Relaxed structures: Mo4Cr

In Mo4Cr, every Cr atom was replaced by V, Fe, Nb or Re. Each began in the structure of Mo4Cr, and the atoms and the lattice relaxed within its symmetry.

Mo4Cr (I4/m), relaxed in PBEsol (Quantum ESPRESSO):
{"group": "I4/m", "cell": {"a": 6.882, "c": 3.079}, "sites": [["Cr", "2a", 0, 0, 0], ["Mo", "8h", 0.0997, 0.7039, 0.5]]}

Mo4V (I4/m), relaxed in PBEsol (Quantum ESPRESSO):
{"group": "I4/m", "cell": {"a": 6.92, "c": 3.101}, "sites": [["Mo", "8h", 0.0998, 0.702, 0.5], ["V", "2a", 0, 0, 0]]}

Mo4Re (I4/m), relaxed in PBEsol (Quantum ESPRESSO):
{"group": "I4/m", "cell": {"a": 6.977, "c": 3.121}, "sites": [["Mo", "8h", 0.103, 0.6995, 0.5], ["Re", "2a", 0, 0, 0]]}

Mo4Nb (I4/m), held on the lattice of Mo4Cr, relaxed in r2SCAN (VASP):
{"group": "I4/m", "cell": {"a": 6.929, "c": 3.101}, "sites": [["Mo", "8h", 0.0999, 0.6976, 0.5], ["Nb", "2a", 0, 0, 0]]}

Mo4Nb (I4/m), held on the lattice of Mo4Cr, relaxed in PBEsol (Quantum ESPRESSO):
{"group": "I4/m", "cell": {"a": 6.882, "c": 3.079}, "sites": [["Mo", "8h", 0.0996, 0.6978, 0.5], ["Nb", "2a", 0, 0, 0]]}
